Relaxed structures: FeCo2Ge

In FeCo2Ge, every Ge atom was replaced by In, Sn or Pb. Each began in the structure of FeCo2Ge, and the atoms and the lattice relaxed within its symmetry.

FeCo2Ge (Fm-3m), spin-polarized, relaxed in TM (VASP):
{"group": "Fm-3m", "cell": {"a": 5.675}, "sites": [["Co", "8c", 0.25, 0.25, 0.25], ["Fe", "4a", 0, 0, 0], ["Ge", "4b", 0, 0, 0.5]]}

FeCo2In (Fm-3m), spin-polarized, relaxed in TM (VASP):
{"group": "Fm-3m", "cell": {"a": 5.901}, "sites": [["Co", "8c", 0.25, 0.25, 0.25], ["Fe", "4a", 0, 0, 0], ["In", "4b", 0, 0, 0.5]]}

FeCo2Sn (Fm-3m), spin-polarized, relaxed in TM (VASP):
{"group": "Fm-3m", "cell": {"a": 5.928}, "sites": [["Co", "8c", 0.25, 0.25, 0.25], ["Fe", "4a", 0, 0, 0], ["Sn", "4b", 0, 0, 0.5]]}

FeCo2Pb (Fm-3m), spin-polarized, relaxed in LDA (VASP):
{"group": "Fm-3m", "cell": {"a": 5.935}, "sites": [["Co", "8c", 0.25, 0.25, 0.25], ["Fe", "4a", 0, 0, 0], ["Pb", "4b", 0, 0, 0.5]]}

FeCo2Pb (Fm-3m), spin-polarized, relaxed in TM (VASP):
{"group": "Fm-3m", "cell": {"a": 6.043}, "sites": [["Co", "8c", 0.25, 0.25, 0.25], ["Fe", "4a", 0, 0, 0], ["Pb", "4b", 0, 0, 0.5]]}

FeCo2Pb (Fm-3m), spin-polarized, relaxed in r2SCAN+rVV10 (our DFT code):
{"group": "Fm-3m", "cell": {"a": 6.053}, "sites": [["Co", "8c", 0.25, 0.25, 0.25], ["Fe", "4a", 0, 0, 0], ["Pb", "4b", 0, 0, 0.5]]}

FeCo2Pb (Fm-3m), held on the lattice of FeCo2Ge, spin-polarized, relaxed in r2SCAN (our DFT code):
{"group": "Fm-3m", "cell": {"a": 5.703}, "sites": [["Co", "8c", 0.25, 0.25, 0.25], ["Fe", "4a", 0, 0, 0], ["Pb", "4b", 0, 0, 0.5]]}

FeCo2Pb (Fm-3m), held on the lattice of FeCo2Ge, spin-polarized, relaxed in PBEsol (our DFT code):
{"group": "Fm-3m", "cell": {"a": 5.65}, "sites": [["Co", "8c", 0.25, 0.25, 0.25], ["Fe", "4a", 0, 0, 0], ["Pb", "4b", 0, 0, 0.5]]}

FeCo2Pb (Fm-3m), held on the lattice of FeCo2Ge, spin-polarized, relaxed in LDA (VASP):
{"group": "Fm-3m", "cell": {"a": 5.579}, "sites": [["Co", "8c", 0.25, 0.25, 0.25], ["Fe", "4a", 0, 0, 0], ["Pb", "4b", 0, 0, 0.5]]}

FeCo2Pb (Fm-3m), held on the lattice of FeCo2Ge, spin-polarized, relaxed in TM (VASP):
{"group": "Fm-3m", "cell": {"a": 5.675}, "sites": [["Co", "8c", 0.25, 0.25, 0.25], ["Fe", "4a", 0, 0, 0], ["Pb", "4b", 0, 0, 0.5]]}

FeCo2Pb (Fm-3m), held on the lattice of FeCo2Ge, spin-polarized, relaxed in r2SCAN+rVV10 (our DFT code):
{"group": "Fm-3m", "cell": {"a": 5.685}, "sites": [["Co", "8c", 0.25, 0.25, 0.25], ["Fe", "4a", 0, 0, 0], ["Pb", "4b", 0, 0, 0.5]]}

FeCo2Pb (Fm-3m), held on the lattice of FeCo2Ge, spin-polarized, relaxed in HSE06 (our DFT code):
{"group": "Fm-3m", "cell": {"a": 5.719}, "sites": [["Co", "8c", 0.25, 0.25, 0.25], ["Fe", "4a", 0, 0, 0], ["Pb", "4b", 0, 0, 0.5]]}
